Relaxed structures: GaBNAs

In GaBNAs, every Ga atom was replaced by Al or In. Each began in the structure of GaBNAs, and the atoms and the lattice relaxed within its symmetry.

AlBNAs (R3m), held on the lattice of GaBNAs, relaxed in PBEsol (VASP):
{"group": "R3m", "cell": {"a": 3.288, "c": 16.3}, "sites": [["Al", "3a", 0, 0, 0.5181], ["As", "3a", 0, 0, 0.3654], ["B", "3a", 0, 0, 0.9818], ["N", "3a", 0, 0, 0.8846]]}
